Crystal record: Tl2FeF4 (P4122)

The starting structure is that of Li2VF4 (P4122), with V replaced by Fe, and Li replaced by Tl.

VASP relaxed the atoms and the lattice in PBE+U, with PBE PAW potentials (F, Fe_pv, Tl_d), a 520 eV cutoff, Gaussian smearing of 0.05 eV, U = 5.3 eV on Fe d and 3×3×3 k-points along the computed cell's own vectors. r2SCAN was run once at that geometry, with no U, from the same starting spins. The spins are collinear and spin–orbit coupling is left out, so no moment has an orbital part. An atom's moment is the part within a sphere round it, so the atoms' moments needn't add up to the cell's. In a test, such moments on V to Ni lay typically 0.2 to 0.4 μB from measured ordered moments. In a test, a search of spin orders like the one below ended with antiparallel spins for three in four known antiferromagnets, and with parallel ones for seven in eight ferromagnets.

Computing times, on virtual CPUs of a shared server
Method | k-points | Work | Runs | Total CPU time
PBE+U (VASP) | 3×3×3 | 1 cell of 28 atoms, relaxed | 7 | 19 h
r2SCAN (VASP) | 3×3×3 | 1 cell of 28 atoms, fixed geometry | 1 | 2 h
A total includes any relaxation, mostly from another method's geometry, and further runs for band edges, spin states, other properties or references, whose cells and meshes can differ.

The atoms moved far, or the cell changed much in shape, as it relaxed. So its bonds may not be those of the starting structure. The PBE+U formation energy is against the pure elements, each relaxed by the same method but with no U on Fe. It includes the fitted corrections of Wang et al. (2021) that the Materials Project uses: −0.462 eV for each F and −2.256 eV for each Fe. In a test on known compounds, such values lay typically 0.05 eV per atom from measured enthalpies, and over 0.18 in one case of ten. It doesn't show whether the crystal is stable against other compounds.

The crystal is tetragonal (P4122). Its 28-atom cell in extended XYZ format, in Å:
28
Lattice="7.653 0 0 0 7.653 0 0 0 9.6525" pbc="T T T"
F 0.139 1.463 7.471
F 0.139 6.19 7.008
F 1.463 0.139 9.421
F 1.463 7.513 5.058
F 1.441 3.123 0.239
F 1.441 4.53 4.587
F 3.123 1.441 7
F 3.123 6.212 7.479
F 4.53 1.441 2.652
F 4.53 6.212 2.174
F 6.212 4.53 5.065
F 6.212 3.123 9.413
F 6.19 7.513 4.594
F 6.19 0.139 0.232
F 7.513 1.463 2.181
F 7.513 6.19 2.645
Fe 0 1.65 0
Fe 0 6.003 4.826
Fe 1.65 0 7.239
Fe 6.003 0 2.413
Tl 1.985 1.985 3.62
Tl 1.985 5.668 1.207
Tl 1.667 3.826 7.239
Tl 3.826 1.667 0
Tl 3.826 5.986 4.826
Tl 5.986 3.826 2.413
Tl 5.668 1.985 6.033
Tl 5.668 5.668 8.446

Spin moments in μB, in the same order of atoms:
PBE+U: 0.00 0.00 0.00 0.00 0.02 0.02 −0.02 −0.02 −0.02 −0.02 0.02 0.02 0.00 0.00 0.00 0.00 3.78 3.78 −3.78 −3.78 0.00 0.00 0.00 0.00 0.00 0.00 0.00 0.00
r2SCAN: −0.01 −0.01 0.01 0.01 0.04 0.04 −0.04 −0.04 −0.04 −0.04 0.04 0.04 0.01 0.01 −0.01 −0.01 3.70 3.70 −3.70 −3.70 0.00 0.00 0.00 0.00 0.00 0.00 0.00 0.00

Net spin moment of the 28-atom cell: PBE+U gives 0.00 μB, r2SCAN gives 0.00 μB
Formation energy: PBE+U gives −2.234 eV/atom
Volume: PBE+U gives 20.19 Å³ per atom

In PBE+U the state given has antiparallel spins that cancel, and a gap at the computed k-points. Its spins started with sizes of 5 μB on Fe. The crystal was first relaxed from a start with parallel spins, and two other patterns of signs were then tried at that geometry. The lower lay 1 meV per atom of Fe below the first state, so it was relaxed in its turn and is the one given. The first had parallel spins, with a net moment of 16.00 μB for this cell. So small a difference leaves the true order open. The relaxation kept the symmetry of the atoms and their starting spins. Any distortions of under 0.02 Å were then averaged out.